Relaxed structures: InGa3O6

Biaxial strain was applied to InGa3O6 in the (0001) plane. Positive strain is tensile. The atoms and the rest of the lattice relaxed, so that the only stress is the imposed one.

InGa3O6 (R3), -2% biaxial strain in the (0001) plane, relaxed in PBEsol (VASP):
{"group": "R3", "cell": {"a": 5.032, "c": 13.934}, "sites": [["Ga", "3a", 0, 0, 0.1471], ["Ga", "3a", 0, 0, 0.3564], ["Ga", "3a", 0, 0, 0.8504], ["In", "3a", 0, 0, 0.6381], ["O", "9b", 0.0241, 0.3514, 0.4204], ["O", "9b", 0.0607, 0.7004, 0.9156]]}

InGa3O6 (R3), -1% biaxial strain in the (0001) plane, relaxed in PBEsol (VASP):
{"group": "R3", "cell": {"a": 5.083, "c": 13.817}, "sites": [["Ga", "3a", 0, 0, 0.1464], ["Ga", "3a", 0, 0, 0.3569], ["Ga", "3a", 0, 0, 0.8514], ["In", "3a", 0, 0, 0.6374], ["O", "9b", 0.0245, 0.3516, 0.4203], ["O", "9b", 0.0605, 0.6995, 0.9156]]}

InGa3O6 (R3), +1% biaxial strain in the (0001) plane, relaxed in PBEsol (VASP):
{"group": "R3", "cell": {"a": 5.186, "c": 13.59}, "sites": [["Ga", "3a", 0, 0, 0.1452], ["Ga", "3a", 0, 0, 0.358], ["Ga", "3a", 0, 0, 0.8533], ["In", "3a", 0, 0, 0.6361], ["O", "9b", 0.025, 0.3518, 0.4203], ["O", "9b", 0.0599, 0.6978, 0.9156]]}

InGa3O6 (R3), +2% biaxial strain in the (0001) plane, relaxed in PBEsol (VASP):
{"group": "R3", "cell": {"a": 5.237, "c": 13.483}, "sites": [["Ga", "3a", 0, 0, 0.1458], ["Ga", "3a", 0, 0, 0.6415], ["Ga", "3a", 0, 0, 0.8554], ["In", "3a", 0, 0, 0.3645], ["O", "9b", 0.0067, 0.315, 0.2465], ["O", "9b", 0.0293, 0.6364, 0.4178]]}

InGa3O6 (R3), +2% biaxial strain in the (0001) plane, other dimensions held, relaxed in PBEsol (VASP):
{"group": "R3", "cell": {"a": 5.237, "c": 13.687}, "sites": [["Ga", "3a", 0, 0, 0.1462], ["Ga", "3a", 0, 0, 0.6417], ["Ga", "3a", 0, 0, 0.8544], ["In", "3a", 0, 0, 0.3633], ["O", "9b", 0.0064, 0.3149, 0.2466], ["O", "9b", 0.0292, 0.6368, 0.4181]]}
